Relaxed structures: TiSnS3Se

In TiSnS3Se, one Se atom in 4 was replaced by P, Sb or Te. All runs used one cell of 24 atoms, in which the atoms and the lattice relaxed.

P substituting for Se in TiSnS3Se (P3m1), 1 in 4, relaxed in PBE+D3(BJ) (VASP):
{"group": "P3m1", "cell": {"a": 7.123, "c": 11.399}, "sites": [["P", "1a", 0, 0, 0.2436], ["S", "1b", "1/3", "2/3", 0.0078], ["S", "1b", "1/3", "2/3", 0.4914], ["S", "1c", "2/3", "1/3", 0.7565], ["S", "3d", 0.1672, 0.3344, 0.7573], ["S", "3d", 0.3313, 0.1656, 0.4908], ["S", "3d", 0.3355, 0.1678, 0.0047], ["Se", "3d", 0.5007, 0.0013, 0.255], ["Sn", "1a", 0, 0, 0.6259], ["Sn", "3d", 0.0001, 0.5, 0.6241], ["Ti", "1c", "2/3", "1/3", 0.1196], ["Ti", "3d", 0.163, 0.3259, 0.1199]]}
